B7AlN4P4 (P3m1)

This crystal was built from Ga7AlN4P4 (P3m1; itself made from GaN by substitution) by replacing Ga by B.

The geometry is from r2SCAN (our DFT code, 500 eV cutoff) under symmetry constraints. Values from PBEsol (our DFT code) and the machine-learned potential PET-OMat-S follow a separate relaxation.

Computing times, on virtual CPUs of a shared AMD EPYC server
Method | k-points | One run
r2SCAN (our DFT code) | 11×11×2 | 43 s on 1 CPU
r2SCAN (VASP) | 11×11×2 | not given
PBEsol (our DFT code) | 11×11×2 | 27 s on 1 CPU
r2SCAN-L (VASP) | 11×11×2 | not given
r2SCAN+rVV10 (VASP) | 11×11×2 | not given
HSE06 (VASP) | 10×10×2 | not given
PET-OMat-S | n/a | under 1 s on 1 CPU
One run is the wall time to compute the 16-atom cell from scratch, at fixed geometry with those k-points, plus any analysis of its bands, orbitals and charges, which differs between methods. HSE06 (VASP) takes its exact exchange from every second k-point along each axis.

The formation energy's elemental references include orthorhombic P. The density of states is a broadened average over interpolated bands, and can be 20% or more from the value at the Fermi level itself.

Trigonal, P3m1 (No. 156), with a = 2.974 Å, c = 19.714 Å
N 1b (1/3, 2/3, 0.2137), 1a (0, 0, 0.1085), 1b (1/3, 2/3, 0.4588), 1a (0, 0, 0.5628)
Al 1b (1/3, 2/3, 0.5962)
P 1a (0, 0, 0.3392), 1b (1/3, 2/3, 0.7175), 1b (1/3, 2/3, 0.9887), 1a (0, 0, 0.8536)
B 1b (1/3, 2/3, 0.1354), 1a (0, 0, 0.2396), 1b (1/3, 2/3, 0.3780), 1a (0, 0, 0.4860), 1a (0, 0, 0.7544), 1b (1/3, 2/3, 0.8900), 1a (0, 0, 0.0277)

Property | r2SCAN | PBEsol | PET-OMat-S
Formation energy (eV/atom) | −0.457 | −0.457 | −0.415
Volume per atom (Å³) | 9.43 | 9.34 | 9.48
Bulk modulus (GPa) | n/a | 202 | 196
Density of states within 0.4 eV of E_F (states/eV per atom) | 0.02 | 0.04 | n/a
Shear modulus (GPa) | n/a | 137 | 105
Debye temperature from elasticity (K) | n/a | 1033 | 913
Highest phonon at Γ (cm⁻¹) | n/a | 1121 | 1073

It has no band gap in r2SCAN, and the states at the Fermi level are mainly B p and P p.

At 0 K, PBEsol finds no imaginary vibration at the zone centre.